Crystal record: NiAsS (Immm)

NiAsS was modelled from NiAsTe (Immm; itself made from TiAsTe by substitution) by replacing Te by S.

VASP relaxed the cell in PBEsol, with PBE PAW potentials (S, Ni, As), a 450 eV cutoff, Gaussian smearing of 0.1 eV. A copy was also relaxed with the machine-learned potential PET-OMat-S.

Computing times, on virtual CPUs of a shared server
Method | k-points | One run
PBEsol (VASP) | 11×11×11 | 3.9 min on 2 CPUs
PET-OMat-S | n/a | under 1 s on 1 CPU
One run is the wall time to compute the 6-atom cell from scratch, at fixed geometry with those k-points, plus any analysis of its bands, orbitals and charges, which differs between methods.

The cell's proportions changed by 56% as it relaxed. A machine-learned potential finds that this structure, once disturbed, distorts and gains at least 73 meV per atom. The density of states is a broadened average over interpolated bands, and can be 20% or more from the value at the Fermi level itself. The properties listed below are for a state with no moment on Ni. The formation energy's elemental references include the S8 molecule.

Formation energy (eV/atom): PBEsol gives −0.121, PET-OMat-S gives −0.052
Volume per atom (Å³): PBEsol gives 16.52, PET-OMat-S gives 18.44
Density of states at E_F (states/eV per atom): PBEsol gives 0.35

It has no band gap in PBEsol, and the states at the Fermi level are mainly Ni d and S p.

At 0 K, PET-OMat-S finds it unstable, with imaginary vibration at the zone centre (down to 27i cm⁻¹).

The crystal is orthorhombic (Immm). Its primitive cell in extended XYZ format, in Å:
6
Lattice="-3.2969 0 0 0 7.0553 0 1.6484 -3.5276 -4.2624" pbc="T T T"
Ni 0 0 -1.186
Ni -1.648 3.528 -3.076
As -1.648 5.671 0
As -1.648 1.385 0
S -1.648 0 -2.58
S 0 3.528 -1.683